Relaxed structures: Be12Au

In Be12Au, one Au atom in 4 was replaced by Li, Pd or In. All runs used one cell of 52 atoms, in which the atoms and the lattice relaxed.

Be12Au (I4/mmm), relaxed in N12 (VASP):
{"group": "I4/mmm", "cell": {"a": 7.322, "c": 4.258}, "sites": [["Au", "2a", 0, 0, 0], ["Be", "8f", 0.25, 0.25, 0.25], ["Be", "8i", 0, 0.3518, 0], ["Be", "8j", 0, 0.2388, 0.5]]}

Li substituting for Au in Be12Au (I4/mmm), 1 in 4, relaxed in r2SCAN (our DFT code):
{"group": "I4/mmm", "cell": {"a": 10.368, "c": 8.478}, "sites": [["Au", "2b", 0, 0, 0.5], ["Au", "4d", 0, 0.5, 0.25], ["Be", "8h", 0.1729, 0.1729, 0], ["Be", "8h", 0.1792, 0.1792, 0.5], ["Be", "16k", 0.1758, 0.3242, 0.25], ["Be", "16l", 0.1151, 0.3835, 0], ["Be", "16m", 0.1156, 0.1156, 0.2498], ["Be", "16n", 0, 0.2455, 0.1243], ["Be", "16n", 0, 0.2512, 0.3753], ["Li", "2a", 0, 0, 0]]}

Li substituting for Au in Be12Au (I4/mmm), 1 in 4, relaxed in PBEsol (our DFT code):
{"group": "I4/mmm", "cell": {"a": 10.323, "c": 8.455}, "sites": [["Au", "2b", 0, 0, 0.5], ["Au", "4d", 0, 0.5, 0.25], ["Be", "8h", 0.1728, 0.1728, 0], ["Be", "8h", 0.179, 0.179, 0.5], ["Be", "16k", 0.1756, 0.3244, 0.25], ["Be", "16l", 0.1151, 0.3835, 0], ["Be", "16m", 0.1157, 0.1157, 0.25], ["Be", "16n", 0, 0.2457, 0.1243], ["Be", "16n", 0, 0.2512, 0.3752], ["Li", "2a", 0, 0, 0]]}

Li substituting for Au in Be12Au (I4/mmm), 1 in 4, relaxed in N12 (VASP):
{"group": "I4/mmm", "cell": {"a": 10.348, "c": 8.484}, "sites": [["Au", "2b", 0, 0, 0.5], ["Au", "4d", 0, 0.5, 0.25], ["Be", "8h", 0.1721, 0.1721, 0], ["Be", "8h", 0.1792, 0.1792, 0.5], ["Be", "16k", 0.1759, 0.3241, 0.25], ["Be", "16l", 0.1177, 0.38, 0], ["Be", "16m", 0.1178, 0.1178, 0.2508], ["Be", "16n", 0, 0.247, 0.1247], ["Be", "16n", 0, 0.2512, 0.3752], ["Li", "2a", 0, 0, 0]]}

Li substituting for Au in Be12Au (I4/mmm), 1 in 4, relaxed in r2SCAN+SOC (our DFT code):
{"group": "I4/mmm", "cell": {"a": 10.361, "c": 8.475}, "sites": [["Au", "2b", 0, 0, 0.5], ["Au", "4d", 0, 0.5, 0.25], ["Be", "8h", 0.173, 0.173, 0], ["Be", "8h", 0.179, 0.179, 0.5], ["Be", "16k", 0.1757, 0.3243, 0.25], ["Be", "16l", 0.1149, 0.3837, 0], ["Be", "16m", 0.1155, 0.1155, 0.2499], ["Be", "16n", 0, 0.2456, 0.1243], ["Be", "16n", 0, 0.2512, 0.3753], ["Li", "2a", 0, 0, 0]]}

Li substituting for Au in Be12Au (I4/mmm), 1 in 4, relaxed in HSE06 (our DFT code):
{"group": "I4/mmm", "cell": {"a": 10.348, "c": 8.49}, "sites": [["Au", "2b", 0, 0, 0.5], ["Au", "4d", 0, 0.5, 0.25], ["Be", "8h", 0.1723, 0.1723, 0], ["Be", "8h", 0.1796, 0.1796, 0.5], ["Be", "16k", 0.1756, 0.3244, 0.25], ["Be", "16l", 0.1155, 0.3826, 0], ["Be", "16m", 0.1163, 0.1163, 0.2499], ["Be", "16n", 0, 0.2453, 0.1245], ["Be", "16n", 0, 0.2512, 0.3753], ["Li", "2a", 0, 0, 0]]}

Pd substituting for Au in Be12Au (I4/mmm), 1 in 4, relaxed in r2SCAN (our DFT code):
{"group": "I4/mmm", "cell": {"a": 10.327, "c": 8.487}, "sites": [["Au", "2b", 0, 0, 0.5], ["Au", "4d", 0, 0.5, 0.25], ["Be", "8h", 0.1746, 0.1746, 0], ["Be", "8h", 0.1763, 0.1763, 0.5], ["Be", "16k", 0.1761, 0.3239, 0.25], ["Be", "16l", 0.1162, 0.3835, 0], ["Be", "16m", 0.115, 0.115, 0.2481], ["Be", "16n", 0, 0.2481, 0.1239], ["Be", "16n", 0, 0.2499, 0.3748], ["Pd", "2a", 0, 0, 0]]}

Pd substituting for Au in Be12Au (I4/mmm), 1 in 4, relaxed in PBEsol (our DFT code):
{"group": "I4/mmm", "cell": {"a": 10.284, "c": 8.461}, "sites": [["Au", "2b", 0, 0, 0.5], ["Au", "4d", 0, 0.5, 0.25], ["Be", "8h", 0.1744, 0.1744, 0], ["Be", "8h", 0.1761, 0.1761, 0.5], ["Be", "16k", 0.1759, 0.3241, 0.25], ["Be", "16l", 0.1162, 0.3835, 0], ["Be", "16m", 0.115, 0.115, 0.2481], ["Be", "16n", 0, 0.2481, 0.1238], ["Be", "16n", 0, 0.2499, 0.3748], ["Pd", "2a", 0, 0, 0]]}

Pd substituting for Au in Be12Au (I4/mmm), 1 in 4, relaxed in N12 (VASP):
{"group": "I4/mmm", "cell": {"a": 10.328, "c": 8.475}, "sites": [["Au", "2b", 0, 0, 0.5], ["Au", "4d", 0, 0.5, 0.25], ["Be", "8h", 0.1751, 0.1751, 0], ["Be", "8h", 0.1757, 0.1757, 0.5], ["Be", "16k", 0.1762, 0.3238, 0.25], ["Be", "16l", 0.119, 0.3809, 0.5], ["Be", "16m", 0.1175, 0.1175, 0.2475], ["Be", "16n", 0, 0.2485, 0.1239], ["Be", "16n", 0, 0.2492, 0.375], ["Pd", "2a", 0, 0, 0]]}

Pd substituting for Au in Be12Au (I4/mmm), 1 in 4, relaxed in r2SCAN+SOC (our DFT code):
{"group": "I4/mmm", "cell": {"a": 10.32, "c": 8.484}, "sites": [["Au", "2b", 0, 0, 0.5], ["Au", "4d", 0, 0.5, 0.25], ["Be", "8h", 0.1746, 0.1746, 0], ["Be", "8h", 0.1762, 0.1762, 0.5], ["Be", "16k", 0.176, 0.324, 0.25], ["Be", "16l", 0.116, 0.3836, 0], ["Be", "16m", 0.1149, 0.1149, 0.2482], ["Be", "16n", 0, 0.2482, 0.1239], ["Be", "16n", 0, 0.2499, 0.3749], ["Pd", "2a", 0, 0, 0]]}

Pd substituting for Au in Be12Au (I4/mmm), 1 in 4, relaxed in HSE06 (our DFT code):
{"group": "I4/mmm", "cell": {"a": 10.311, "c": 8.493}, "sites": [["Au", "2b", 0, 0, 0.5], ["Au", "4d", 0, 0.5, 0.25], ["Be", "8h", 0.1742, 0.1742, 0], ["Be", "8h", 0.176, 0.176, 0.5], ["Be", "16k", 0.1759, 0.3241, 0.25], ["Be", "16l", 0.1168, 0.3828, 0], ["Be", "16m", 0.1156, 0.1156, 0.248], ["Be", "16n", 0, 0.2482, 0.1239], ["Be", "16n", 0, 0.2499, 0.3748], ["Pd", "2a", 0, 0, 0]]}

In substituting for Au in Be12Au (I4/mmm), 1 in 4, relaxed in r2SCAN (our DFT code):
{"group": "I4/mmm", "cell": {"a": 10.417, "c": 8.544}, "sites": [["Au", "2b", 0, 0, 0.5], ["Au", "4d", 0, 0.5, 0.25], ["Be", "8h", 0.177, 0.177, 0], ["Be", "8h", 0.1781, 0.1781, 0.5], ["Be", "16k", 0.1756, 0.3244, 0.25], ["Be", "16l", 0.1161, 0.3833, 0], ["Be", "16m", 0.1184, 0.1184, 0.2521], ["Be", "16n", 0, 0.2479, 0.1259], ["Be", "16n", 0, 0.2509, 0.3757], ["In", "2a", 0, 0, 0]]}

In substituting for Au in Be12Au (I4/mmm), 1 in 4, relaxed in PBEsol (our DFT code):
{"group": "I4/mmm", "cell": {"a": 10.37, "c": 8.526}, "sites": [["Au", "2b", 0, 0, 0.5], ["Au", "4d", 0, 0.5, 0.25], ["Be", "8h", 0.1769, 0.1769, 0], ["Be", "8h", 0.1779, 0.1779, 0.5], ["Be", "16k", 0.1754, 0.3246, 0.25], ["Be", "16l", 0.1161, 0.3832, 0], ["Be", "16m", 0.1186, 0.1186, 0.2523], ["Be", "16n", 0, 0.2482, 0.126], ["Be", "16n", 0, 0.251, 0.3757], ["In", "2a", 0, 0, 0]]}

In substituting for Au in Be12Au (I4/mmm), 1 in 4, relaxed in N12 (VASP):
{"group": "I4/mmm", "cell": {"a": 10.413, "c": 8.529}, "sites": [["Au", "2b", 0, 0, 0.5], ["Au", "4d", 0, 0.5, 0.25], ["Be", "8h", 0.176, 0.176, 0], ["Be", "8h", 0.1778, 0.1778, 0.5], ["Be", "16k", 0.1754, 0.3246, 0.25], ["Be", "16l", 0.1187, 0.3799, 0], ["Be", "16m", 0.1211, 0.1211, 0.252], ["Be", "16n", 0, 0.2483, 0.1257], ["Be", "16n", 0, 0.2508, 0.3755], ["In", "2a", 0, 0, 0]]}

In substituting for Au in Be12Au (I4/mmm), 1 in 4, relaxed in r2SCAN+SOC (our DFT code):
{"group": "I4/mmm", "cell": {"a": 10.409, "c": 8.542}, "sites": [["Au", "2b", 0, 0, 0.5], ["Au", "4d", 0, 0.5, 0.25], ["Be", "8h", 0.1771, 0.1771, 0], ["Be", "8h", 0.178, 0.178, 0.5], ["Be", "16k", 0.1756, 0.3244, 0.25], ["Be", "16l", 0.116, 0.3835, 0], ["Be", "16m", 0.1184, 0.1184, 0.2522], ["Be", "16n", 0, 0.248, 0.1259], ["Be", "16n", 0, 0.2509, 0.3757], ["In", "2a", 0, 0, 0]]}

In substituting for Au in Be12Au (I4/mmm), 1 in 4, relaxed in HSE06 (our DFT code):
{"group": "I4/mmm", "cell": {"a": 10.395, "c": 8.566}, "sites": [["Au", "2b", 0, 0, 0.5], ["Au", "4d", 0, 0.5, 0.25], ["Be", "8h", 0.1766, 0.1766, 0], ["Be", "8h", 0.1787, 0.1787, 0.5], ["Be", "16k", 0.1755, 0.3245, 0.25], ["Be", "16l", 0.1167, 0.3821, 0], ["Be", "16m", 0.1193, 0.1193, 0.252], ["Be", "16n", 0, 0.2478, 0.1262], ["Be", "16n", 0, 0.2509, 0.3758], ["In", "2a", 0, 0, 0]]}
